Sr2Au (I4/mmm)

The starting structure is a calculated one from the Alexandria database (agm001907118).

r2SCAN: meta-GGA DFT (our DFT code), gave the structure
HSE06: hybrid DFT (our DFT code), relaxed for itself

Computing times, on virtual CPUs of a shared AMD EPYC server
Method | k-points | One run
r2SCAN (our DFT code) | 9×9×9 | 34 s on 1 CPU
r2SCAN+SOC (our DFT code) | 9×9×9 | 89 s on 1 CPU
rMS-RPBEl (VASP) | 9×9×9 | not given
HSE06 (our DFT code) | 7×7×7 | 52 s on 4 CPUs
One run is the wall time to compute the 3-atom cell from scratch, at fixed geometry with those k-points, plus any analysis of its bands, orbitals and charges, which differs between methods.

The plasma energy is the unscreened one, from the bands' slopes on the Fermi surface, which was sampled on a fine grid of its own, and not on the k-mesh. It is not the plasmon's energy, which is shifted by transitions between bands. Among metals that have been measured, Drude fits to optical data mostly come within 10% of such values for simple and noble metals. They are up to about 40% lower for transition metals and their compounds, and lower still for strongly correlated ones. The mean over directions is a root mean square. Spin-orbit coupling can matter with Au: in tests on metals with 5d elements, it lowered the plasma energy by 5% typically and 17% at most. The resistivity is only the part that phonons cause in a perfect, ordered crystal, by the Boltzmann equation with harmonic phonons and no thermal expansion. In tests, half of 74 compounds measured 1.1 to 2 times r2SCAN's value, or 1.2 to 2.1 times PBEsol's, in part from their defects. A quarter measured more, carbides often several times as much, and a few about a third less than was computed. Spin-orbit coupling is left out, and can matter with Au: in tests with Ta, W, Re, Ir and Pt, leaving it out put the resistivity 4 to 36% low. The mean over directions is the inverse of the mean conductivity, and is near a polycrystal's value. HSE06 tends to make a metal's bands too wide and its moments too large, so a GGA is often nearer to measurement.

The crystal is tetragonal (I4/mmm). Its primitive cell in POSCAR format:
Sr2Au
1.0
-3.878 0 0
0 3.878 0
1.939 -1.939 -7.1629
Sr Au
2 1
Direct
0.6267 0.6267 0.2534
0.3733 0.3733 0.7466
0 0 0

Property | Method and value
Formation energy (eV/atom) | r2SCAN gives −0.549, HSE06 gives −0.472
Volume per atom (Å³) | r2SCAN gives 35.91, HSE06 gives 36.72
Resistivity from phonons at 300 K (mean over directions), in μΩ cm | r2SCAN gives 16.9
Drude plasma energy (mean over directions), in eV | r2SCAN gives 4.43

It has no band gap in r2SCAN. It has none in HSE06 either. LDA in the program GPAW disagrees on the volume per atom, giving 32.73 Å³.

At 0 K, r2SCAN finds no imaginary vibration in a supercell of 192 atoms.